Relaxed structures: TaMoSe2Te2

In TaMoSe2Te2, one Se atom in 8 (site 3 of 4) was replaced by P, Cl or Bi. All runs used one cell of 24 atoms, in which the atoms and the lattice relaxed.

TaMoSe2Te2 (P1), relaxed in PBE+D3(BJ) (VASP):
24
Lattice="0.0012 -6.9107 0.0002 1.3049 -3.4554 -5.8496 12.1913 -1.7301 5.5061" pbc="T T T"
Ta 4.388 -8.64 -4.318
Ta 4.388 -5.184 -4.318
Te 2.307 -6.912 -3.693
Te 2.306 -3.457 -3.693
Se 5.711 -10.367 -2.937
Se 5.71 -6.912 -2.938
Mo 3.7 -6.912 -1.333
Mo 3.7 -3.457 -1.333
Se 1.899 -5.185 -0.759
Se 1.899 -1.729 -0.759
Te 8.178 -6.912 -0.381
Te 8.177 -3.457 -0.381
Se 5.103 -8.64 -0.061
Se 5.103 -5.184 -0.062
Se 11.725 -10.367 0.427
Se 11.724 -6.912 0.427
Ta 9.908 -8.639 0.942
Ta 9.908 -5.184 0.942
Te 7.671 -5.184 2.604
Te 7.67 -1.729 2.604
Te 11.201 -8.639 3.4
Te 11.2 -5.184 3.4
Mo 9.196 -6.912 4.051
Mo 9.195 -3.456 4.051

P substituting for Se (site 3 of 4) in TaMoSe2Te2 (P1), 1 in 8, relaxed in PBE+D3(BJ) (VASP):
24
Lattice="-0.0031 -6.8788 0 1.2832 -3.4388 -5.8543 12.1408 -1.7143 5.5398" pbc="T T T"
Ta 4.39 -8.599 -4.343
Ta 4.394 -5.164 -4.331
Te 2.292 -6.869 -3.699
Te 2.296 -3.452 -3.699
Se 5.717 -10.314 -2.957
Se 5.721 -6.889 -2.956
Mo 3.716 -6.8 -1.336
Mo 3.717 -3.524 -1.333
Se 1.85 -5.162 -0.762
Se 1.936 -1.72 -0.759
Te 8.075 -6.851 -0.332
Te 8.112 -3.444 -0.329
Se 5.097 -8.601 -0.087
P 4.975 -5.164 -0.122
Se 11.638 -10.308 0.459
Se 11.679 -6.871 0.465
Ta 9.836 -8.563 0.969
Ta 9.849 -5.174 1.003
Te 7.603 -5.147 2.649
Te 7.616 -1.717 2.647
Te 11.131 -8.6 3.432
Te 11.148 -5.145 3.449
Mo 9.135 -6.87 4.082
Mo 9.128 -3.435 4.117

Cl substituting for Se (site 3 of 4) in TaMoSe2Te2 (P1), 1 in 8, relaxed in PBE+D3(BJ) (VASP):
24
Lattice="0 -6.8946 0.0003 1.2969 -3.447 -5.8241 12.2802 -1.7239 5.5176" pbc="T T T"
Ta 4.391 -8.619 -4.283
Ta 4.398 -5.172 -4.29
Te 2.316 -6.903 -3.658
Te 2.317 -3.44 -3.659
Se 5.74 -10.345 -2.918
Se 5.739 -6.893 -2.918
Mo 3.722 -6.898 -1.324
Mo 3.722 -3.445 -1.324
Se 1.927 -1.724 -0.761
Se 1.92 -5.172 -0.741
Te 8.229 -6.893 -0.351
Te 8.251 -3.447 -0.351
Se 5.128 -8.619 -0.053
Cl 5.04 -5.171 -0.059
Se 11.784 -10.341 0.447
Se 11.808 -6.894 0.453
Ta 9.977 -8.602 0.961
Ta 9.979 -5.185 0.975
Te 7.728 -5.167 2.614
Te 7.737 -1.727 2.617
Te 11.269 -8.622 3.416
Te 11.282 -5.166 3.421
Mo 9.263 -6.885 4.045
Mo 9.258 -3.456 4.068

Bi substituting for Se (site 3 of 4) in TaMoSe2Te2 (P1), 1 in 8, relaxed in PBE+D3(BJ) (VASP):
24
Lattice="0.0002 -6.892 0.0012 1.3569 -3.445 -5.834 12.4073 -1.7244 5.4304" pbc="T T T"
Ta 4.378 -8.622 -4.362
Ta 4.458 -5.165 -4.401
Te 2.329 -6.878 -3.736
Te 2.321 -3.462 -3.733
Se 5.753 -10.335 -2.98
Se 5.746 -6.897 -2.981
Mo 3.715 -6.883 -1.356
Mo 3.72 -3.458 -1.362
Se 1.929 -5.168 -0.82
Se 1.922 -1.727 -0.836
Te 8.445 -6.901 -0.419
Te 8.445 -3.433 -0.418
Se 5.157 -8.617 -0.087
Bi 5.573 -5.17 0.007
Se 11.902 -10.324 0.407
Se 11.899 -6.904 0.404
Ta 10.114 -5.168 0.943
Ta 10.082 -8.614 1.045
Te 7.753 -1.723 2.54
Te 7.893 -5.168 2.578
Te 11.485 -8.613 3.424
Te 11.369 -5.17 3.396
Mo 9.39 -6.982 3.959
Mo 9.393 -3.354 3.958
